Relaxed structures: V5Ge

In V5Ge, every V atom was replaced by Mo or W. Each began in the structure of V5Ge, and the atoms and the lattice relaxed within its symmetry.

V5Ge (Cmmm), relaxed in BEEF-vdW (VASP):
{"group": "Cmmm", "cell": {"a": 4.159, "b": 12.402, "c": 3.152}, "sites": [["Ge", "2c", 0, 0.5, 0.5], ["V", "2a", 0, 0, 0], ["V", "4i", 0, 0.3269, 0], ["V", "4j", 0, 0.1614, 0.5]]}

Mo5Ge (Cmmm), relaxed in r2SCAN (VASP):
{"group": "Cmmm", "cell": {"a": 4.332, "b": 13.238, "c": 3.221}, "sites": [["Ge", "2c", 0, 0.5, 0.5], ["Mo", "2a", 0, 0, 0], ["Mo", "4i", 0, 0.3331, 0], ["Mo", "4j", 0, 0.1648, 0.5]]}

Mo5Ge (Cmmm), relaxed in PBEsol (VASP):
{"group": "Cmmm", "cell": {"a": 4.301, "b": 13.195, "c": 3.191}, "sites": [["Ge", "2c", 0, 0.5, 0.5], ["Mo", "2a", 0, 0, 0], ["Mo", "4i", 0, 0.3331, 0], ["Mo", "4j", 0, 0.1654, 0.5]]}

Mo5Ge (Cmmm), relaxed in BEEF-vdW (VASP):
{"group": "Cmmm", "cell": {"a": 4.355, "b": 13.327, "c": 3.232}, "sites": [["Ge", "2c", 0, 0.5, 0.5], ["Mo", "2a", 0, 0, 0], ["Mo", "4i", 0, 0.3331, 0], ["Mo", "4j", 0, 0.1654, 0.5]]}

W5Ge (Cmmm), relaxed in r2SCAN (VASP):
{"group": "Cmmm", "cell": {"a": 4.389, "b": 13.29, "c": 3.219}, "sites": [["Ge", "2c", 0, 0.5, 0.5], ["W", "2a", 0, 0, 0], ["W", "4i", 0, 0.3336, 0], ["W", "4j", 0, 0.1661, 0.5]]}

W5Ge (Cmmm), relaxed in PBEsol (VASP):
{"group": "Cmmm", "cell": {"a": 4.369, "b": 13.279, "c": 3.193}, "sites": [["Ge", "2c", 0, 0.5, 0.5], ["W", "2a", 0, 0, 0], ["W", "4i", 0, 0.3336, 0], ["W", "4j", 0, 0.1666, 0.5]]}

W5Ge (Cmmm), relaxed in BEEF-vdW (VASP):
{"group": "Cmmm", "cell": {"a": 4.418, "b": 13.394, "c": 3.229}, "sites": [["Ge", "2c", 0, 0.5, 0.5], ["W", "2a", 0, 0, 0], ["W", "4i", 0, 0.3337, 0], ["W", "4j", 0, 0.1667, 0.5]]}

W5Ge (Cmmm), held on the lattice of V5Ge, relaxed in r2SCAN (VASP):
{"group": "Cmmm", "cell": {"a": 4.134, "b": 12.319, "c": 3.146}, "sites": [["Ge", "2c", 0, 0.5, 0.5], ["W", "2a", 0, 0, 0], ["W", "4i", 0, 0.3356, 0], ["W", "4j", 0, 0.1652, 0.5]]}

W5Ge (Cmmm), held on the lattice of V5Ge, relaxed in PBEsol (VASP):
{"group": "Cmmm", "cell": {"a": 4.117, "b": 12.252, "c": 3.105}, "sites": [["Ge", "2c", 0, 0.5, 0.5], ["W", "2a", 0, 0, 0], ["W", "4i", 0, 0.3356, 0], ["W", "4j", 0, 0.1655, 0.5]]}

W5Ge (Cmmm), held on the lattice of V5Ge, relaxed in BEEF-vdW (VASP):
{"group": "Cmmm", "cell": {"a": 4.158, "b": 12.403, "c": 3.152}, "sites": [["Ge", "2c", 0, 0.5, 0.5], ["W", "2a", 0, 0, 0], ["W", "4i", 0, 0.3356, 0], ["W", "4j", 0, 0.1656, 0.5]]}
